In4Al4NAs7 (R3m)

This crystal was built from In4Al4PAs7 (R3m; itself made from InAs by substitution) by replacing P by N.

Method
We optimised the atoms and lattice with plane-wave r2SCAN in our DFT code, keeping the symmetry. For comparison we relaxed it with PBEsol (our DFT code) and the machine-learned potential PET-MAD-S 1.6.

Computing times, on virtual CPUs of a shared AMD EPYC server
Method | k-points | One run
r2SCAN (our DFT code) | 7×7×7 | 3.4 min on 2 CPUs
PBEsol (our DFT code) | 7×7×7 | 3.3 min on 1 CPU
r2SCAN+rVV10 (VASP) | 7×7×7 | not given
HSE06 (our DFT code) | 4×4×4 | 2.2 min on 6 CPUs
PET-MAD-S 1.6 | n/a | under 1 s on 1 CPU
One run is the wall time to compute the 16-atom cell from scratch, at fixed geometry with those k-points, plus any analysis of its bands, orbitals and charges, which differs between methods. Semilocal runs correct the energies, forces and stresses of HSE06 (our DFT code) for a coarse k-mesh, and a single run's time leaves them out.

Structure
The crystal is trigonal (R3m). Its primitive cell in extended XYZ format, in Å:
16
Lattice="-2.0358 3.5262 0 2.0358 3.5262 0 -2.0358 -1.1754 -26.5629" pbc="T T T"
Al -2.036 1.175 -25.586
Al 0 2.351 -18.661
Al -2.036 3.526 -12.84
Al -2.036 3.526 -2.279
N 0 2.351 -16.8
As 0 2.351 -26.383
As -2.036 1.175 -23.151
As -2.036 3.526 -19.485
As -2.036 1.175 -13.61
As -2.036 3.526 -10.395
As 0 2.351 -6.743
As 0 4.702 -3.068
In -2.036 3.526 -22.107
In -2.036 1.175 -16.256
In 0 2.351 -9.357
In 0 4.702 -5.702

Properties
Property | Method and value
Formation energy (eV/atom) | r2SCAN gives −0.426, PBEsol gives −0.247, PET-MAD-S 1.6 gives −0.422
Volume per atom (Å³) | r2SCAN gives 23.84, PBEsol gives 23.68, PET-MAD-S 1.6 gives 23.82
Bulk modulus (GPa) | PET-MAD-S 1.6 gives 67
Highest TO phonon at Γ (cm⁻¹) | r2SCAN gives 706, PBEsol gives 686, PET-MAD-S 1.6 gives 711

It has no band gap in r2SCAN.

Stability
At 0 K, r2SCAN finds no imaginary vibration at the zone centre.